Trigonal PtPbSbO6 from first principles

PtPbSbO6 was built from PtPbAsO6 (P312) by replacing As by Sb.

Method
r2SCAN: meta-GGA DFT, gave the structure
HSE06: hybrid DFT, relaxed for itself
PBEsol: plane-wave DFT, relaxed for itself
MACE-MPA-0: machine-learned potential, relaxed for itself

Computing times, on virtual CPUs of a shared AMD EPYC server
Method | k-points | One run
r2SCAN | 7×7×6 | 63 s on 1 CPU
PBEsol | 7×7×6 | 33 s on 1 CPU
r2SCAN+rVV10 | 7×7×6 | 30 s on 1 CPU
HSE06 | 7×7×6 | 88 s on 4 CPUs
MACE-MPA-0 | n/a | under 1 s on 1 CPU
One run is the wall time to compute the 9-atom cell from scratch, at fixed geometry with those k-points, plus any analysis of its bands, orbitals and charges, which differs between methods.

HSE06 tends to make a metal's bands too wide and its moments too large, so a GGA is often nearer to measurement. The density of states is a broadened average over interpolated bands, and can be 20% or more from the value at the Fermi level itself.

Properties
Property | r2SCAN | HSE06 | PBEsol | MACE-MPA-0
Formation energy (eV/atom) | −1.113 | −0.927 | −1.052 | −1.211
Volume per atom (Å³) | 13.43 | 13.18 | 13.50 | 14.77
Bulk modulus (GPa) | n/a | 122 | 95 | 64
Density of states at E_F (states/eV per atom) | 0.33 | 0.29 | 0.34 | n/a
Shear modulus (GPa) | n/a | 60 | 50 | 38
Debye temperature from elasticity (K) | n/a | 370 | 338 | 300
Highest phonon at Γ (cm⁻¹) | 617 | 639 | 602 | 584

It has no band gap in r2SCAN, and the states at the Fermi level are mainly O p and Pb s. It has none in HSE06 either.

Stability
At 0 K, r2SCAN finds no imaginary vibration at the zone centre.

Structure
data_PtPbSbO6
_symmetry_space_group_name_H-M 'P312'
_symmetry_Int_Tables_number 149
_cell_length_a 5.284
_cell_length_b 5.284
_cell_length_c 4.997
_cell_angle_alpha 90
_cell_angle_beta 90
_cell_angle_gamma 120
loop_
_atom_site_label
_atom_site_fract_x
_atom_site_fract_y
_atom_site_fract_z
O1 0.0008 0.3697 0.2809
Sb1 0.6667 0.3333 0.5
Pt1 0.3333 0.6667 0.5
Pb1 0 0 0